Relaxed structures: CuZn2Al

In CuZn2Al, every Cu atom was replaced by Rh, Ag or Au. Each began in the structure of CuZn2Al, and the atoms and the lattice relaxed within its symmetry.

CuZn2Al (I-4m2), relaxed in PBEsol (our DFT code):
{"group": "I-4m2", "cell": {"a": 3.788, "c": 7.573}, "sites": [["Al", "2c", 0, 0.5, 0.25], ["Cu", "2a", 0, 0, 0], ["Zn", "2b", 0, 0, 0.5], ["Zn", "2d", 0, 0.5, 0.75]]}

CuZn2Al (I-4m2), relaxed in rVV10 (VASP):
{"group": "I-4m2", "cell": {"a": 3.869, "c": 7.76}, "sites": [["Al", "2c", 0, 0.5, 0.25], ["Cu", "2a", 0, 0, 0], ["Zn", "2b", 0, 0, 0.5], ["Zn", "2d", 0, 0.5, 0.75]]}

CuZn2Al (I-4m2), relaxed in r2SCAN+SOC (our DFT code):
{"group": "I-4m2", "cell": {"a": 3.798, "c": 7.587}, "sites": [["Al", "2c", 0, 0.5, 0.25], ["Cu", "2a", 0, 0, 0], ["Zn", "2b", 0, 0, 0.5], ["Zn", "2d", 0, 0.5, 0.75]]}

CuZn2Al (I-4m2), relaxed in TM (VASP):
{"group": "I-4m2", "cell": {"a": 3.778, "c": 7.515}, "sites": [["Al", "2c", 0, 0.5, 0.25], ["Cu", "2a", 0, 0, 0], ["Zn", "2b", 0, 0, 0.5], ["Zn", "2d", 0, 0.5, 0.75]]}

CuZn2Al (I-4m2), relaxed in HSE06 (our DFT code):
{"group": "I-4m2", "cell": {"a": 3.888, "c": 7.574}, "sites": [["Al", "2c", 0, 0.5, 0.25], ["Cu", "2a", 0, 0, 0], ["Zn", "2b", 0, 0, 0.5], ["Zn", "2d", 0, 0.5, 0.75]]}

RhZn2Al (I-4m2), relaxed in PBEsol (our DFT code):
{"group": "I-4m2", "cell": {"a": 3.72, "c": 7.806}, "sites": [["Al", "2c", 0, 0.5, 0.25], ["Rh", "2a", 0, 0, 0], ["Zn", "2b", 0, 0, 0.5], ["Zn", "2d", 0, 0.5, 0.75]]}

RhZn2Al (I-4m2), relaxed in r2SCAN+SOC (our DFT code):
{"group": "I-4m2", "cell": {"a": 3.733, "c": 7.832}, "sites": [["Al", "2c", 0, 0.5, 0.25], ["Rh", "2a", 0, 0, 0], ["Zn", "2b", 0, 0, 0.5], ["Zn", "2d", 0, 0.5, 0.75]]}

RhZn2Al (I-4m2), relaxed in TM (VASP):
{"group": "I-4m2", "cell": {"a": 3.721, "c": 7.818}, "sites": [["Al", "2c", 0, 0.5, 0.25], ["Rh", "2a", 0, 0, 0], ["Zn", "2b", 0, 0, 0.5], ["Zn", "2d", 0, 0.5, 0.75]]}

RhZn2Al (I-4m2), relaxed in HSE06 (our DFT code):
{"group": "I-4m2", "cell": {"a": 3.749, "c": 7.872}, "sites": [["Al", "2c", 0, 0.5, 0.25], ["Rh", "2a", 0, 0, 0], ["Zn", "2b", 0, 0, 0.5], ["Zn", "2d", 0, 0.5, 0.75]]}

AgZn2Al (I-4m2), relaxed in PBEsol (our DFT code):
{"group": "I-4m2", "cell": {"a": 3.925, "c": 7.91}, "sites": [["Ag", "2a", 0, 0, 0], ["Al", "2c", 0, 0.5, 0.25], ["Zn", "2b", 0, 0, 0.5], ["Zn", "2d", 0, 0.5, 0.75]]}

AgZn2Al (I-4m2), relaxed in rVV10 (VASP):
{"group": "I-4m2", "cell": {"a": 4.022, "c": 8.106}, "sites": [["Ag", "2a", 0, 0, 0], ["Al", "2c", 0, 0.5, 0.25], ["Zn", "2b", 0, 0, 0.5], ["Zn", "2d", 0, 0.5, 0.75]]}

AgZn2Al (I-4m2), relaxed in r2SCAN+SOC (our DFT code):
{"group": "I-4m2", "cell": {"a": 3.938, "c": 7.961}, "sites": [["Ag", "2a", 0, 0, 0], ["Al", "2c", 0, 0.5, 0.25], ["Zn", "2b", 0, 0, 0.5], ["Zn", "2d", 0, 0.5, 0.75]]}

AgZn2Al (I-4m2), relaxed in TM (VASP):
{"group": "I-4m2", "cell": {"a": 3.907, "c": 7.903}, "sites": [["Ag", "2a", 0, 0, 0], ["Al", "2c", 0, 0.5, 0.25], ["Zn", "2b", 0, 0, 0.5], ["Zn", "2d", 0, 0.5, 0.75]]}

AgZn2Al (I-4m2), relaxed in HSE06 (our DFT code):
{"group": "I-4m2", "cell": {"a": 3.984, "c": 8.068}, "sites": [["Ag", "2a", 0, 0, 0], ["Al", "2c", 0, 0.5, 0.25], ["Zn", "2b", 0, 0, 0.5], ["Zn", "2d", 0, 0.5, 0.75]]}

AuZn2Al (I-4m2), unstable to distortion according to a learned potential, relaxed in PBEsol (our DFT code):
{"group": "I-4m2", "cell": {"a": 3.959, "c": 7.73}, "sites": [["Al", "2c", 0, 0.5, 0.25], ["Au", "2a", 0, 0, 0], ["Zn", "2b", 0, 0, 0.5], ["Zn", "2d", 0, 0.5, 0.75]]}

AuZn2Al (I-4m2), unstable to distortion according to a learned potential, relaxed in r2SCAN+SOC (our DFT code):
{"group": "I-4m2", "cell": {"a": 3.962, "c": 7.742}, "sites": [["Al", "2c", 0, 0.5, 0.25], ["Au", "2a", 0, 0, 0], ["Zn", "2b", 0, 0, 0.5], ["Zn", "2d", 0, 0.5, 0.75]]}

AuZn2Al (I-4m2), unstable to distortion according to a learned potential, relaxed in TM (VASP):
{"group": "I-4m2", "cell": {"a": 3.924, "c": 7.777}, "sites": [["Al", "2c", 0, 0.5, 0.25], ["Au", "2a", 0, 0, 0], ["Zn", "2b", 0, 0, 0.5], ["Zn", "2d", 0, 0.5, 0.75]]}

AuZn2Al (I-4m2), unstable to distortion according to a learned potential, relaxed in HSE06 (our DFT code):
{"group": "I-4m2", "cell": {"a": 4.041, "c": 7.7}, "sites": [["Al", "2c", 0, 0.5, 0.25], ["Au", "2a", 0, 0, 0], ["Zn", "2b", 0, 0, 0.5], ["Zn", "2d", 0, 0.5, 0.75]]}

AuZn2Al (I-4m2), held on the lattice of CuZn2Al, relaxed in r2SCAN (our DFT code):
{"group": "I-4m2", "cell": {"a": 3.798, "c": 7.589}, "sites": [["Al", "2c", 0, 0.5, 0.25], ["Au", "2a", 0, 0, 0], ["Zn", "2b", 0, 0, 0.5], ["Zn", "2d", 0, 0.5, 0.75]]}

AuZn2Al (I-4m2), held on the lattice of CuZn2Al, relaxed in PBEsol (our DFT code):
{"group": "I-4m2", "cell": {"a": 3.788, "c": 7.574}, "sites": [["Al", "2c", 0, 0.5, 0.25], ["Au", "2a", 0, 0, 0], ["Zn", "2b", 0, 0, 0.5], ["Zn", "2d", 0, 0.5, 0.75]]}

AuZn2Al (I-4m2), held on the lattice of CuZn2Al, relaxed in r2SCAN+SOC (our DFT code):
{"group": "I-4m2", "cell": {"a": 3.798, "c": 7.587}, "sites": [["Al", "2c", 0, 0.5, 0.25], ["Au", "2a", 0, 0, 0], ["Zn", "2b", 0, 0, 0.5], ["Zn", "2d", 0, 0.5, 0.75]]}

AuZn2Al (I-4m2), held on the lattice of CuZn2Al, relaxed in TM (VASP):
{"group": "I-4m2", "cell": {"a": 3.778, "c": 7.516}, "sites": [["Al", "2c", 0, 0.5, 0.25], ["Au", "2a", 0, 0, 0], ["Zn", "2b", 0, 0, 0.5], ["Zn", "2d", 0, 0.5, 0.75]]}

AuZn2Al (I-4m2), held on the lattice of CuZn2Al, relaxed in HSE06 (our DFT code):
{"group": "I-4m2", "cell": {"a": 3.888, "c": 7.578}, "sites": [["Al", "2c", 0, 0.5, 0.25], ["Au", "2a", 0, 0, 0], ["Zn", "2b", 0, 0, 0.5], ["Zn", "2d", 0, 0.5, 0.75]]}
